Relaxed structures: NaAlI4

In NaAlI4, one Al atom in 8 was replaced by Si or Ga. All runs used one cell of 48 atoms, in which the atoms and the lattice relaxed.

NaAlI4 (I-4), relaxed in r2SCAN+D3(BJ) (our DFT code):
{"group": "I-4", "cell": {"a": 6.809, "c": 11.399}, "sites": [["Al", "2c", 0, 0.5, 0.25], ["I", "8g", 0.1915, 0.2517, 0.3726], ["Na", "2a", 0, 0, 0]]}

NaAlI4 (I-4), relaxed in LDA (CP2K):
{"group": "I-4", "cell": {"a": 6.77, "c": 10.659}, "sites": [["Al", "2c", 0, 0.5, 0.25], ["I", "8g", 0.1871, 0.2446, 0.3776], ["Na", "2a", 0, 0, 0]]}

Si substituting for Al in NaAlI4 (I-4), 1 in 8, spin-polarized, relaxed in HSE06 (our DFT code):
{"group": "I-4", "cell": {"a": 14.616, "c": 22.519}, "sites": [["Al", "2b", 0, 0, 0.5], ["Al", "4f", 0, 0.5, 0.5026], ["Al", "8g", 0.2481, 0.7489, 0.2495], ["I", "8g", 0.092, 0.1114, 0.5634], ["I", "8g", 0.0925, 0.6108, 0.0609], ["I", "8g", 0.0927, 0.6108, 0.566], ["I", "8g", 0.097, 0.1124, 0.0644], ["I", "8g", 0.1377, 0.8402, 0.185], ["I", "8g", 0.1386, 0.3406, 0.6882], ["I", "8g", 0.1391, 0.3442, 0.1862], ["I", "8g", 0.1405, 0.8449, 0.6871], ["Na", "8g", 0, 0.7493, 0.3772], ["Na", "8g", 0.0002, 0.7492, 0.8715], ["Si", "2a", 0, 0, 0]]}

Si substituting for Al in NaAlI4 (I-4), 1 in 8, spin-polarized, relaxed in PBEsol (our DFT code):
{"group": "I-4", "cell": {"a": 14.398, "c": 20.951}, "sites": [["Al", "2b", 0, 0, 0.5], ["Al", "4f", 0, 0.5, 0.5012], ["Al", "8g", 0.2487, 0.7505, 0.2498], ["I", "8g", 0.0889, 0.1183, 0.5669], ["I", "8g", 0.0898, 0.6175, 0.0658], ["I", "8g", 0.0904, 0.6174, 0.568], ["I", "8g", 0.0949, 0.1189, 0.0678], ["I", "8g", 0.1295, 0.3388, 0.6854], ["I", "8g", 0.1305, 0.8384, 0.1823], ["I", "8g", 0.1333, 0.8404, 0.6838], ["I", "8g", 0.1339, 0.3396, 0.1815], ["Na", "8g", 0.0001, 0.7486, 0.8703], ["Na", "8g", 0.0003, 0.2496, 0.3768], ["Si", "2a", 0, 0, 0]]}

Si substituting for Al in NaAlI4 (I-4), 1 in 8, spin-polarized, relaxed in r2SCAN (our DFT code):
{"group": "I-4", "cell": {"a": 14.535, "c": 21.623}, "sites": [["Al", "2d", 0, 0.5, 0.75], ["Al", "4e", 0, 0, 0.248], ["Al", "8g", 0.248, 0.2498, 0.4995], ["I", "8g", 0.0908, 0.6153, 0.8151], ["I", "8g", 0.0918, 0.1142, 0.3133], ["I", "8g", 0.0924, 0.114, 0.8171], ["I", "8g", 0.0974, 0.6164, 0.3156], ["I", "8g", 0.1338, 0.3402, 0.4334], ["I", "8g", 0.1338, 0.84, 0.9369], ["I", "8g", 0.1366, 0.8433, 0.4342], ["I", "8g", 0.1369, 0.3432, 0.9356], ["Na", "8g", 0.0002, 0.7499, 0.6274], ["Na", "8g", 0.0005, 0.249, 0.1208], ["Si", "2c", 0, 0.5, 0.25]]}

Ga substituting for Al in NaAlI4 (I-4), 1 in 8, relaxed in HSE06 (our DFT code) (doubtful):
{"group": "I-4", "cell": {"a": 14.689, "c": 22.237}, "sites": [["Al", "2d", 0, 0.5, 0.75], ["Al", "4e", 0, 0, 0.2502], ["Al", "8g", 0.2492, 0.2498, 0.0004], ["Ga", "2c", 0, 0.5, 0.25], ["I", "8g", 0.0916, 0.612, 0.3148], ["I", "8g", 0.0919, 0.6105, 0.8142], ["I", "8g", 0.0922, 0.1103, 0.8139], ["I", "8g", 0.0922, 0.1103, 0.3144], ["I", "8g", 0.1394, 0.3421, 0.936], ["I", "8g", 0.1394, 0.8432, 0.9357], ["I", "8g", 0.1399, 0.3421, 0.4364], ["I", "8g", 0.14, 0.8409, 0.435], ["Na", "8g", 0.0001, 0.2503, 0.6249], ["Na", "8g", 0.0001, 0.7493, 0.1256]]}

Ga substituting for Al in NaAlI4 (I-4), 1 in 8, relaxed in PBEsol (our DFT code):
{"group": "I-4", "cell": {"a": 14.385, "c": 20.978}, "sites": [["Al", "2b", 0, 0, 0.5], ["Al", "4f", 0, 0.5, 0.5001], ["Al", "8g", 0.249, 0.7498, 0.7504], ["Ga", "2a", 0, 0, 0], ["I", "8g", 0.0888, 0.1194, 0.0674], ["I", "8g", 0.0897, 0.118, 0.5668], ["I", "8g", 0.0902, 0.6175, 0.0668], ["I", "8g", 0.0903, 0.6176, 0.5668], ["I", "8g", 0.1318, 0.3413, 0.6833], ["I", "8g", 0.132, 0.8401, 0.6833], ["I", "8g", 0.1324, 0.8394, 0.1839], ["I", "8g", 0.1327, 0.3378, 0.1817], ["Na", "8g", 0.0001, 0.7512, 0.8756], ["Na", "8g", 0.0003, 0.7502, 0.375]]}

Ga substituting for Al in NaAlI4 (I-4), 1 in 8, relaxed in r2SCAN (our DFT code):
{"group": "I-4", "cell": {"a": 14.498, "c": 21.695}, "sites": [["Al", "2b", 0, 0, 0.5], ["Al", "4f", 0, 0.5, 0.0002], ["Al", "8g", 0.2491, 0.7498, 0.7504], ["Ga", "2a", 0, 0, 0], ["I", "8g", 0.0912, 0.1164, 0.0654], ["I", "8g", 0.0919, 0.1149, 0.5649], ["I", "8g", 0.0922, 0.6146, 0.5647], ["I", "8g", 0.0923, 0.6146, 0.0652], ["I", "8g", 0.135, 0.8421, 0.6852], ["I", "8g", 0.1352, 0.3434, 0.6848], ["I", "8g", 0.1357, 0.8421, 0.1857], ["I", "8g", 0.1357, 0.3408, 0.1841], ["Na", "8g", 0.0001, 0.249, 0.876], ["Na", "8g", 0.0002, 0.7503, 0.3749]]}

Ga substituting for Al in NaAlI4 (I-4), 1 in 8, relaxed in r2SCAN+D3(BJ) (our DFT code) (doubtful: it relaxed to a cell whose proportions differ from the given one's by over 8%):
{"group": "I-4", "cell": {"a": 13.679, "c": 22.598}, "sites": [["Al", "2d", 0, 0.5, 0.75], ["Al", "4e", 0, 0, 0.2508], ["Al", "8g", 0.2487, 0.2494, 0.0003], ["Ga", "2c", 0, 0.5, 0.25], ["I", "8g", 0.0944, 0.6254, 0.3122], ["I", "8g", 0.0954, 0.1238, 0.8108], ["I", "8g", 0.0956, 0.6236, 0.8116], ["I", "8g", 0.0959, 0.1235, 0.3124], ["I", "8g", 0.1255, 0.3447, 0.9382], ["I", "8g", 0.1262, 0.847, 0.9378], ["I", "8g", 0.1265, 0.8438, 0.438], ["I", "8g", 0.127, 0.3461, 0.4391], ["Na", "8g", 0.0002, 0.2505, 0.6241], ["Na", "8g", 0.0003, 0.7494, 0.1264]]}

Ga substituting for Al in NaAlI4 (I-4), 1 in 8, relaxed in LDA (CP2K):
{"group": "I-4", "cell": {"a": 13.504, "c": 21.408}, "sites": [["Al", "2b", 0, 0, 0.5], ["Al", "4f", 0, 0.5, 0.002], ["Al", "8g", 0.2475, 0.7485, 0.7503], ["Ga", "2a", 0, 0, 0], ["I", "8g", 0.0918, 0.1304, 0.0645], ["I", "8g", 0.0936, 0.1283, 0.5634], ["I", "8g", 0.0937, 0.628, 0.5616], ["I", "8g", 0.0947, 0.6274, 0.0656], ["I", "8g", 0.1208, 0.8422, 0.6858], ["I", "8g", 0.1214, 0.3465, 0.6857], ["I", "8g", 0.123, 0.3407, 0.1859], ["I", "8g", 0.1235, 0.8455, 0.1876], ["Na", "8g", 0.0001, 0.7505, 0.878], ["Na", "8g", 0.0011, 0.7514, 0.3734]]}
